Relaxed structures: YbAg2Si2

Films of YbAg2Si2 with (100) faces were cut to different thicknesses. Each has the bulk's composition, and bare surfaces. The in-plane lattice was held at the bulk's, and all atoms relaxed.

YbAg2Si2 (I4/mmm), relaxed in r2SCAN:
{"group": "I4/mmm", "cell": {"a": 4.168, "c": 10.657}, "sites": [["Ag", "4d", 0, 0.5, 0.25], ["Si", "4e", 0, 0, 0.3935], ["Yb", "2a", 0, 0, 0]]}

The (100) surface of YbAg2Si2 (I4/mmm), 4.1 Å film, relaxed in r2SCAN:
10
Lattice="10.6571 0 0 0 4.1682 0 0 0 15.0657" pbc="T T F"
Ag 2.584 0 6.538
Ag 8.073 0 6.538
Si 1.157 2.084 6.49
Si 9.5 2.084 6.49
Yb 5.329 2.084 6.832
Yb 0 0 8.233
Ag 2.745 2.084 8.527
Ag 7.913 2.084 8.527
Si 4.172 0 8.576
Si 6.485 0 8.576

The (100) surface of YbAg2Si2 (I4/mmm), 4.1 Å film, relaxed in PBEsol:
10
Lattice="10.5542 0 0 0 4.1268 0 0 0 15.0657" pbc="T T F"
Ag 2.575 0 6.532
Ag 7.979 0 6.532
Si 1.166 2.063 6.487
Si 9.388 2.063 6.487
Yb 5.277 2.063 6.838
Yb 0 0 8.227
Ag 2.702 2.063 8.533
Ag 7.852 2.063 8.533
Si 4.111 0 8.579
Si 6.444 0 8.579

The (100) surface of YbAg2Si2 (I4/mmm), 6.2 Å film, relaxed in r2SCAN:
15
Lattice="10.6571 0 0 0 4.1682 0 0 0 17.1313" pbc="T T F"
Si 1.123 2.084 6.354
Si 9.534 2.084 6.354
Ag 2.507 0 6.559
Ag 8.15 0 6.559
Yb 5.329 2.084 6.748
Yb 0 0 8.566
Si 4.151 0 8.566
Si 6.506 0 8.566
Ag 2.612 2.084 8.566
Ag 8.045 2.084 8.566
Yb 5.329 2.084 10.383
Ag 2.507 0 10.573
Ag 8.15 0 10.573
Si 1.123 2.084 10.777
Si 9.534 2.084 10.777

The (100) surface of YbAg2Si2 (I4/mmm), 6.2 Å film, relaxed in PBEsol:
15
Lattice="10.5542 0 0 0 4.1268 0 0 0 17.1313" pbc="T T F"
Si 1.136 2.063 6.347
Si 9.418 2.063 6.347
Ag 2.505 0 6.556
Ag 8.049 0 6.556
Yb 5.277 2.063 6.752
Yb 0 0 8.566
Si 4.096 0 8.566
Si 6.458 0 8.566
Ag 2.564 2.063 8.566
Ag 7.99 2.063 8.566
Yb 5.277 2.063 10.379
Ag 2.505 0 10.575
Ag 8.049 0 10.575
Si 1.136 2.063 10.784
Si 9.418 2.063 10.784

The (100) surface of YbAg2Si2 (I4/mmm), 8.3 Å film, relaxed in r2SCAN:
20
Lattice="10.6571 0 0 0 4.1682 0 0 0 19.197" pbc="T T F"
Si 1.123 2.084 6.401
Si 9.534 2.084 6.401
Ag 2.51 0 6.549
Ag 8.147 0 6.549
Yb 5.329 2.084 6.759
Si 4.179 0 8.503
Si 6.478 0 8.503
Yb 0 0 8.572
Ag 2.626 2.084 8.577
Ag 8.032 2.084 8.577
Ag 2.703 0 10.62
Ag 7.954 0 10.62
Yb 5.329 2.084 10.625
Si 1.15 2.084 10.694
Si 9.507 2.084 10.694
Yb 0 0 12.438
Ag 2.819 2.084 12.648
Ag 7.838 2.084 12.648
Si 4.205 0 12.796
Si 6.452 0 12.796

The (100) surface of YbAg2Si2 (I4/mmm), 8.3 Å film, relaxed in PBEsol:
20
Lattice="10.5542 0 0 0 4.1268 0 0 0 19.197" pbc="T T F"
Si 1.131 2.063 6.422
Si 9.423 2.063 6.422
Ag 2.504 0 6.56
Ag 8.05 0 6.56
Yb 5.277 2.063 6.771
Si 4.127 0 8.518
Si 6.427 0 8.518
Yb 0 0 8.582
Ag 2.6 2.063 8.581
Ag 7.954 2.063 8.581
Ag 2.677 0 10.616
Ag 7.877 0 10.616
Yb 5.277 2.063 10.615
Si 1.15 2.063 10.679
Si 9.404 2.063 10.679
Yb 0 0 12.426
Ag 2.773 2.063 12.637
Ag 7.782 2.063 12.637
Si 4.146 0 12.775
Si 6.408 0 12.775
